Cubic Cr7Zn6Ge2 from first principles

The starting structure is that of Ni7Zn6Ge2 (Fd-3m), with Ni replaced by Cr.

Method
VASP relaxed the atoms and the lattice in PBE, with PBE PAW potentials (Cr_pv, Zn, Ge_d), a 520 eV cutoff, Gaussian smearing of 0.1 eV and 4×4×4 k-points along the computed cell's own vectors. The spins are collinear and spin–orbit coupling is left out, so no moment has an orbital part. An atom's moment is the part within a sphere round it, so the atoms' moments needn't add up to the cell's. In a test, such moments on V to Ni lay typically 0.2 to 0.4 μB from measured ordered moments. In a test, a search of spin orders like the one below ended with antiparallel spins for three in four known antiferromagnets, and with parallel ones for seven in eight ferromagnets.

Computing times, on virtual CPUs of a shared Intel Xeon server
Method | k-points | Work | Runs | Total CPU time
PBE (VASP) | 4×4×4 | 1 cell of 30 atoms, relaxed | 7 | 7.6 h
A total includes any relaxation, mostly from another method's geometry, and further runs for band edges, spin states, other properties or references, whose cells and meshes can differ.

The PBE formation energy is against the pure elements, each relaxed by the same method, and has no fitted corrections. In a test on known compounds, such values lay typically 0.05 eV per atom from measured enthalpies, and over 0.18 in one case of ten.

Results
Net spin moment of the 30-atom cell: PBE gives 0.00 μB
Formation energy: PBE gives 0.192 eV/atom
Volume: PBE gives 14.82 Å³ per atom

In PBE the state given has antiparallel spins that cancel, and no gap or one of under 0.1 eV. Its spins started with sizes of 3 μB on Cr. The crystal was first relaxed from a start with parallel spins, and two other patterns of signs were then tried at that geometry. The lower lay 158 meV per atom of Cr below the first state, so it was relaxed in its turn and is the one given. The first had parallel spins, with a net moment of 43.06 μB for this cell. An order that wasn't tried may lie lower. The relaxation kept the symmetry of the atoms and their starting spins. Any distortions of under 0.02 Å were then averaged out.

As the formation energy is positive, the crystal is unstable against its elements in this method.

Structure
The crystal is cubic (Fd-3m). Its 30-atom cell in POSCAR format:
Cr7Zn6Ge2
1.0
0 6.0572 6.0572
6.0572 0 6.0572
6.0572 6.0572 0
Cr Zn Ge
14 12 4
Direct
0.7466 0.2534 0.7466
0.9966 0.5034 0.5034
0.5034 0.9966 0.9966
0.9966 0.5034 0.9966
0.5034 0.5034 0.9966
0.9966 0.9966 0.5034
0.7466 0.7466 0.2534
0.2534 0.7466 0.7466
0.7466 0.2534 0.2534
0.2534 0.2534 0.7466
0.5034 0.9966 0.5034
0.2534 0.7466 0.2534
0.5 0.5 0.5
0.75 0.75 0.75
0.3723 0.3723 0.3723
0.3668 0.8777 0.8777
0.8777 0.3668 0.8777
0.8777 0.8777 0.3668
0.3723 0.8832 0.3723
0.3723 0.3723 0.8832
0.8832 0.3723 0.3723
0.8777 0.8777 0.8777
0.625 0.625 0.625
0.125 0.625 0.625
0.625 0.125 0.625
0.625 0.625 0.125
0.125 0.125 0.125
0.625 0.125 0.125
0.125 0.625 0.125
0.125 0.125 0.625

Spin moments in μB, in the same order of atoms:
PBE: 2.97 −2.97 −2.97 −2.97 −2.97 −2.97 2.97 2.97 2.97 2.97 −2.97 2.97 −3.15 3.15 −0.02 0.02 0.02 0.02 −0.02 −0.02 −0.02 0.02 0.00 0.00 0.00 0.00 0.00 0.00 0.00 0.00